Relaxed structures: In3P2As

One point defect at a time was put into In3P2As: In-on-As antisite; In vacancy (site 1 of 4); As interstitial. The perfect cell has 24 atoms. Its lattice was held, and the atoms relaxed.

A neutral In vacancy (site 1 of 4) in In3P2As (Pmm2), 24-atom cell, spin-polarized, relaxed in r2SCAN (VASP):
23
Lattice="-4.2249 0 -5.9662 4.2249 0 -5.9662 0 -12.6793 0" pbc="T T T"
As 0 -10.527 -10.442
P 0 -6.302 -10.393
As 0 -2.131 -10.395
In -2.127 -10.542 -8.876
In 2.127 -10.542 -8.876
P -2.124 -8.383 -7.464
P 2.124 -8.383 -7.464
P -2.13 -0.031 -7.482
P 2.13 -0.031 -7.482
P -2.078 -4.221 -7.369
P 2.078 -4.221 -7.369
In 0 -8.278 -5.981
In 0 -0.171 -5.991
As 0 -2.512 -4.674
As 0 -10.567 -4.533
P 0 -6.159 -4.509
In -2.084 -6.243 -2.984
In 2.084 -6.243 -2.984
In -2.031 -2.196 -2.951
In 2.031 -2.196 -2.951
In 0 -8.342 -0.002
In 0 -4.262 -0.026
In 0 -0.017 -0.023

A neutral In vacancy (site 1 of 4) in In3P2As (Pmm2), 24-atom cell, spin-polarized, relaxed in PBEsol (VASP) (doubtful):
23
Lattice="-4.2086 0 -5.9357 4.2086 0 -5.9357 0 -12.6298 0" pbc="T T T"
In 0 -8.29 -11.867
As 0 -10.482 -10.391
P 0 -6.257 -10.332
As 0 -2.131 -10.346
In -2.119 -10.497 -8.817
In 2.119 -10.497 -8.817
P -2.124 -0.051 -7.457
P 2.124 -0.051 -7.457
P -2.109 -8.334 -7.418
P 2.109 -8.334 -7.418
P -1.994 -4.193 -7.28
P 1.994 -4.193 -7.28
In 0 -0.224 -5.964
In 0 -8.186 -5.911
As 0 -2.682 -4.743
As 0 -10.533 -4.52
P 0 -5.992 -4.505
In -2.066 -6.196 -2.96
In 2.066 -6.196 -2.96
In -1.994 -2.221 -2.947
In 1.994 -2.221 -2.947
In 0 -4.244 -0.059
In 0 -0.02 -0.028

A neutral As interstitial in In3P2As (Pmm2), 24-atom cell, spin-polarized, relaxed in r2SCAN (VASP):
25
Lattice="-4.2249 0 -5.9662 4.2249 0 -5.9662 0 -12.6793 0" pbc="T T T"
As -0.043 -2.193 -10.493
P 0.041 -6.134 -10.348
As -0.074 -9.691 -9.633
In 2.04 -2.179 -8.943
In 2.26 -10.484 -8.644
P -2.181 -0.238 -7.551
P -2.133 -4.321 -7.486
P 1.907 -0.066 -7.523
P -2.15 -8.381 -7.435
P 2.076 -4.251 -7.441
P 2.179 -8.331 -7.277
In 4.028 -0.261 -6.205
In -0.042 -8.404 -5.964
In -0.05 -4.343 -6.008
In -0.164 -0.074 -5.998
In -4.167 -8.095 -5.917
As -3.268 -10.8 -5.503
As -0.033 -10.594 -4.463
As -0.065 -2.208 -4.493
P -0.009 -6.361 -4.447
In 2.126 -6.37 -3.025
In 2.089 -2.285 -3.027
In -2.084 -6.336 -2.946
In 1.949 -10.673 -2.768
In -0.007 -4.256 -0.094

A neutral As interstitial in In3P2As (Pmm2), 24-atom cell, spin-polarized, relaxed in PBEsol (VASP) (doubtful):
25
Lattice="-4.2086 0 -5.9357 4.2086 0 -5.9357 0 -12.6298 0" pbc="T T T"
As -0.031 -2.159 -10.398
P 0.032 -6.129 -10.333
As -0.126 -9.485 -9.488
In 2.064 -2.192 -8.864
In 2.232 -10.545 -8.651
P -2.127 -4.322 -7.456
P -2.201 -0.231 -7.458
P -2.173 -8.384 -7.444
P 2.075 -4.273 -7.407
P 1.95 -0.096 -7.422
P 2.112 -8.359 -7.328
In -0.076 -8.378 -5.975
In -0.049 -4.338 -5.99
In -0.153 -0.086 -5.974
In 4.049 -0.136 -6.034
As -3.138 -10.612 -5.381
As -0.019 -10.561 -4.472
P -0.011 -6.355 -4.453
As -0.054 -2.212 -4.472
In 2.112 -6.359 -3.038
In -2.082 -6.333 -2.971
In 2.073 -2.272 -2.982
In 1.964 -10.695 -2.792
In -0.004 -4.215 -0.089
In -0.004 -8.066 -0.037
